Relaxed structures: SrAg2InGa

Films of SrAg2InGa with (010) faces were cut to different thicknesses. Each has the bulk's composition, and bare surfaces. Indices refer to the conventional cell of the ordered crystal (Imm2). On the tetragonal axes of the simpler crystal in which Ga and Ag aren't told apart, (010) is of the type {100}. The in-plane lattice was held at the bulk's, and all atoms relaxed.

SrAg2InGa (Imm2), relaxed in r2SCAN:
{"group": "Imm2", "cell": {"a": 4.5, "b": 4.59, "c": 11.429}, "sites": [["Ag", "2a", 0, 0, 0.6106], ["Ag", "2b", 0, 0.5, 0.2672], ["Ga", "2a", 0, 0, 0.3862], ["In", "2b", 0, 0.5, 0.7503], ["Sr", "2a", 0, 0, 0.9998]]}

SrAg2InGa (Imm2), relaxed in PBEsol:
{"group": "Imm2", "cell": {"a": 4.434, "b": 4.458, "c": 11.531}, "sites": [["Ag", "2a", 0, 0, 0.6091], ["Ag", "2b", 0, 0.5, 0.2641], ["Ga", "2a", 0, 0, 0.3891], ["In", "2b", 0, 0.5, 0.7512], ["Sr", "2a", 0, 0, 0.0007]]}

The (010) surface of SrAg2InGa (Imm2), 4.5 Å film, relaxed in r2SCAN:
10
Lattice="11.426 0 0 0 4.5015 0 0 0 15.2291" pbc="T T F"
In 2.923 0 6.232
Ga 1.237 2.251 6.208
Ag 10.091 2.251 6.535
Sr 5.723 2.251 6.74
Ag 8.43 0 6.849
Ag 2.717 2.251 8.38
Sr 0.01 0 8.489
Ag 4.378 0 8.694
Ga 6.95 0 9.021
In 8.636 2.251 8.997

The (010) surface of SrAg2InGa (Imm2), 4.5 Å film, relaxed in PBEsol:
10
Lattice="11.5316 0 0 0 4.4343 0 0 0 15.2291" pbc="T T F"
Ga 1.215 2.217 6.208
In 2.943 0 6.286
Ag 10.197 2.217 6.532
Sr 5.782 2.217 6.778
Ag 8.529 0 6.903
Ag 2.763 2.217 8.326
Sr 0.016 0 8.451
Ag 4.432 0 8.697
In 8.709 2.217 8.943
Ga 6.981 0 9.021

The (010) surface of SrAg2InGa (Imm2), 6.7 Å film, relaxed in r2SCAN:
15
Lattice="11.426 0 0 0 4.5015 0 0 0 17.4582" pbc="T T F"
In 2.862 0 6.237
Ga 1.425 2.251 6.395
Ag 10.242 2.251 6.531
Sr 5.63 2.251 6.564
Ag 8.493 0 6.732
Sr 0.051 0 8.729
Ag 4.239 0 8.729
Ga 6.793 0 8.729
Ag 2.644 2.251 8.729
In 8.469 2.251 8.729
Ag 8.493 0 10.726
Sr 5.63 2.251 10.894
Ag 10.242 2.251 10.927
Ga 1.425 2.251 11.063
In 2.862 0 11.222

The (010) surface of SrAg2InGa (Imm2), 6.7 Å film, relaxed in PBEsol:
15
Lattice="11.5316 0 0 0 4.4343 0 0 0 17.4582" pbc="T T F"
In 2.905 0 6.292
Ga 1.384 2.217 6.43
Sr 5.687 2.217 6.602
Ag 10.343 2.217 6.579
Ag 8.589 0 6.799
Sr 0.054 0 8.729
Ag 4.308 0 8.729
Ga 6.831 0 8.729
Ag 2.673 2.217 8.729
In 8.551 2.217 8.729
Ag 8.589 0 10.659
Sr 5.687 2.217 10.856
Ag 10.343 2.217 10.879
Ga 1.384 2.217 11.028
In 2.905 0 11.167

The (010) surface of SrAg2InGa (Imm2), 8.9 Å film, relaxed in r2SCAN:
20
Lattice="11.426 0 0 0 4.5015 0 0 0 19.6872" pbc="T T F"
In 2.89 0 6.152
Sr 5.514 2.251 6.496
Ag 10.379 2.251 6.497
Ga 1.566 2.251 6.599
Ag 8.615 0 6.695
Ga 6.786 0 8.544
In 8.486 2.251 8.616
Sr 0.03 0 8.73
Ag 4.231 0 8.671
Ag 2.597 2.251 9.013
Ag 8.31 0 10.675
Sr 5.744 2.251 10.957
Ag 9.945 2.251 11.016
In 2.773 0 11.071
Ga 1.073 2.251 11.143
Ag 2.902 2.251 12.992
Ga 7.279 0 13.088
Ag 4.666 0 13.191
Sr 11.227 0 13.191
In 8.603 2.251 13.535

The (010) surface of SrAg2InGa (Imm2), 8.9 Å film, relaxed in PBEsol:
20
Lattice="11.5316 0 0 0 4.4343 0 0 0 19.6872" pbc="T T F"
In 2.918 0 6.4
Ag 10.358 2.217 6.522
Ga 1.413 2.217 6.566
Sr 5.683 2.217 6.657
Ag 8.645 0 6.809
Ag 4.401 0 8.736
Ga 6.907 0 8.743
Sr 11.508 0 8.69
In 8.57 2.217 8.734
Ag 2.696 2.217 8.856
Ag 8.462 0 10.831
Ga 1.141 2.217 10.944
In 2.804 0 10.953
Sr 5.742 2.217 10.997
Ag 10.167 2.217 10.952
Ag 2.88 2.217 12.878
Sr 11.449 0 13.03
Ga 7.179 0 13.122
Ag 4.592 0 13.165
In 8.684 2.217 13.288
